Relaxed structures: Pd2Al3

One point defect at a time was put into Pd2Al3: Al vacancy (11-fold site); Al-on-Pd antisite; O interstitial. The perfect cell has 30 atoms. Its lattice was held, and the atoms relaxed.

A neutral Al vacancy (11-fold site) in Pd2Al3 (P-3m1), 30-atom cell, relaxed in PBEsol (Quantum ESPRESSO):
{"group": "P31m", "cell": {"a": 7.275, "c": 10.33}, "sites": [["Al", "1a", 0, 0, 0.1785], ["Al", "2b", "1/3", "2/3", 0.1766], ["Al", "2b", "1/3", "2/3", 0.6788], ["Al", "3c", 0, 0.3199, 0.8183], ["Al", "3c", 0, 0.3327, 0.3226], ["Al", "3c", 0, 0.666, 0.9967], ["Al", "3c", 0, 0.6726, 0.5081], ["Pd", "1a", 0, 0, 0.4218], ["Pd", "1a", 0, 0, 0.9289], ["Pd", "2b", "1/3", "2/3", 0.4199], ["Pd", "2b", "1/3", "2/3", 0.9218], ["Pd", "3c", 0, 0.3336, 0.0782], ["Pd", "3c", 0, 0.3407, 0.5758]]}

A neutral Al-on-Pd antisite in Pd2Al3 (P-3m1), 30-atom cell, relaxed in PBEsol (Quantum ESPRESSO):
{"group": "P31m", "cell": {"a": 7.275, "c": 10.33}, "sites": [["Al", "1a", 0, 0, 0.1889], ["Al", "1a", 0, 0, 0.6763], ["Al", "1a", 0, 0, 0.9301], ["Al", "2b", "1/3", "2/3", 0.1764], ["Al", "2b", "1/3", "2/3", 0.6733], ["Al", "3c", 0, 0.3342, 0.3217], ["Al", "3c", 0, 0.3486, 0.8184], ["Al", "3c", 0, 0.6499, 0.0125], ["Al", "3c", 0, 0.6654, 0.4977], ["Pd", "1a", 0, 0, 0.425], ["Pd", "2b", "1/3", "2/3", 0.4189], ["Pd", "2b", "1/3", "2/3", 0.9195], ["Pd", "3c", 0, 0.3164, 0.0731], ["Pd", "3c", 0, 0.3326, 0.5777]]}

A neutral O interstitial in Pd2Al3 (P-3m1), 30-atom cell, relaxed in PBEsol (Quantum ESPRESSO):
{"group": "C2", "cell": {"a": 7.275, "b": 12.6, "c": 10.33, "beta": 90.0}, "sites": [["Al", "4c", 0.0001, 0.3386, 0.7379], ["Al", "4c", 0.0017, 0.0048, 0.7426], ["Al", "4c", 0.0018, 0.6723, 0.743], ["Al", "4c", 0.1585, 0.5095, 0.0748], ["Al", "4c", 0.1588, 0.1676, 0.0748], ["Al", "4c", 0.1663, 0.8386, 0.5715], ["Al", "4c", 0.1667, 0.5051, 0.5721], ["Al", "4c", 0.1668, 0.1721, 0.5721], ["Al", "4c", 0.2159, 0.8385, 0.0742], ["O", "2a", 0, 0.8437, 0], ["Pd", "4c", 0.1647, 0.8385, 0.3285], ["Pd", "4c", 0.1654, 0.1707, 0.3298], ["Pd", "4c", 0.1655, 0.5064, 0.3298], ["Pd", "4c", 0.168, 0.5064, 0.8272], ["Pd", "4c", 0.1683, 0.1706, 0.8275], ["Pd", "4c", 0.1812, 0.8384, 0.82]]}
